Relaxed structures: Ag2ClBr

In Ag2ClBr, one Ag atom in 14 was replaced by Hg or Pb. All runs used one cell of 28 atoms, in which the atoms and the lattice relaxed.

Hg substituting for Ag in Ag2ClBr (R-3m), 1 in 14, spin-polarized, relaxed in PBEsol (VASP):
{"group": "R3", "cell": {"a": 10.505, "c": 19.196}, "sites": [["Ag", "3a", 0, 0, 0.6099], ["Ag", "9b", 0.0413, 0.2337, 0.7727], ["Ag", "9b", 0.0569, 0.2382, 0.2745], ["Ag", "9b", 0.1414, 0.7108, 0.102], ["Ag", "9b", 0.1483, 0.7192, 0.6142], ["Br", "3a", 0, 0, 0.8626], ["Br", "9b", 0.0442, 0.2351, 0.5222], ["Br", "9b", 0.131, 0.7146, 0.8604], ["Cl", "3a", 0, 0, 0.3559], ["Cl", "9b", 0.05, 0.2625, 0.0189], ["Cl", "9b", 0.1386, 0.7012, 0.3591], ["Hg", "3a", 0, 0, 0.0997]]}

Pb substituting for Ag in Ag2ClBr (R-3m), 1 in 14, relaxed in PBEsol (VASP):
{"group": "R3", "cell": {"a": 10.553, "c": 19.357}, "sites": [["Ag", "3a", 0, 0, 0.4674], ["Ag", "9b", 0.0358, 0.2257, 0.6281], ["Ag", "9b", 0.0612, 0.2412, 0.1339], ["Ag", "9b", 0.1425, 0.7041, 0.9603], ["Ag", "9b", 0.15, 0.7249, 0.4699], ["Br", "3a", 0, 0, 0.7222], ["Br", "9b", 0.0422, 0.2366, 0.3802], ["Br", "9b", 0.1371, 0.7188, 0.7154], ["Cl", "3a", 0, 0, 0.2107], ["Cl", "9b", 0.0567, 0.2601, 0.8785], ["Cl", "9b", 0.1357, 0.702, 0.2149], ["Pb", "3a", 0, 0, 0.9556]]}
